Crystal record: HfMoS5 (Pmn21)

HfMoS5 was built from TiMoS5 (Pmn21; itself made from Ta2O5 by substitution) by replacing Ti by Hf.

We optimised the atoms and lattice with plane-wave PBEsol in VASP, keeping the symmetry.

Computing times, on virtual CPUs of a shared server
Method | k-points | One run
PBEsol (VASP) | 6×6×2 | not given
r2SCAN (GPAW) | 6×6×2 | 5.2 min on 8 CPUs
One run is the wall time to compute the 14-atom cell from scratch, at fixed geometry with those k-points, plus any analysis of its bands, orbitals and charges, which differs between methods.

The density of states is a broadened average over interpolated bands, and can be 20% or more from the value at the Fermi level itself. The formation energy's elemental references include the S8 molecule.

{"space_group": "Pmn21 (No. 31)", "abc_angstrom": [4.637, 4.793, 15.879], "angles": [90, 90, 90], "sites": [["S", "2a", 0, 0.0087, 0.2958], ["S", "2a", 0, 0.994, 0.6808], ["S", "2a", 0, 0.4473, 0.1561], ["S", "2a", 0, 0.4855, 0.8726], ["S", "2a", 0, 0.9609, 0.0075], ["Hf", "2a", 0, 0.9835, 0.845], ["Mo", "2a", 0, 0.8865, 0.1423]]}

Formation energy (eV/atom): PBEsol gives −0.604
Volume per atom (Å³): PBEsol gives 25.21
Density of states within 0.4 eV of E_F (states/eV per atom): PBEsol gives 0.43

It has no band gap in PBEsol, and the states at the Fermi level are mainly S p and Mo d. Local-orbital PBEsol in the program SIESTA has no result, as its relaxation didn't settle in 14 steps. Local-orbital PBE in the program CP2K has no result, as its relaxation didn't settle in 14 steps.